In6GaP4As3 (R3m)

The starting structure is that of InP (F-43m), with 1/7 of the In replaced by Ga and 3/7 of the P replaced by As in one ordered arrangement.

Structure relaxed by r2SCAN in the program VASP. Also run on that structure: the hybrid HSE06 (VASP). Relaxed separately: PBEsol (VASP).

Computing times, on virtual CPUs of a shared AMD EPYC server
Method | k-points | One run
r2SCAN (VASP) | 8×8×8 | 3.9 min on 16 CPUs
PBEsol (VASP) | 8×8×8 | 2.4 min on 12 CPUs
B1WC (VASP) | 4×4×4 | 34 min on 16 CPUs
HSE06 (VASP) | 4×4×4 | 75 min on 16 CPUs
One run is the wall time to compute the 14-atom cell from scratch, at fixed geometry with those k-points, plus any analysis of its bands, orbitals and charges, which differs between methods.

The formation energy's elemental references include orthorhombic P.

data_In6GaP4As3
_symmetry_space_group_name_H-M 'R3m'
_symmetry_Int_Tables_number 160
_cell_length_a 4.193
_cell_length_b 4.193
_cell_length_c 71.988
_cell_angle_alpha 90
_cell_angle_beta 90
_cell_angle_gamma 120
loop_
_atom_site_label
_atom_site_fract_x
_atom_site_fract_y
_atom_site_fract_z
P1 0 0 0.2502
P2 0 0 0.5363
P3 0 0 0.8223
P4 0 0 0.3919
Ga1 0 0 0.9996
As1 0 0 0.9655
As2 0 0 0.1073
As3 0 0 0.6767
In1 0 0 0.2857
In2 0 0 0.5718
In3 0 0 0.8579
In4 0 0 0.144
In5 0 0 0.4274
In6 0 0 0.7135

Ga has 4 As at 2.45 to 2.53 Å.

Property | r2SCAN | HSE06 | PBEsol
Band gap (eV) | 0.44 | 0.81 | 0.02
Formation energy (eV/atom) | −0.377 | n/a | −0.206
Volume per atom (Å³) | 26.09 | n/a | 25.81
Harmonic-mean electron mass (m_e) | 0.044 | n/a | n/a
Harmonic-mean hole mass (m_e) | 0.11 | n/a | n/a

In r2SCAN the conduction edge is mainly Ga s, In s and As s. LMBJ in the program VASP has no result, as it failed a test of convergence.

At 0 K, the machine-learned potential PET-OMAD-S finds no imaginary vibration in a supercell of 56 atoms.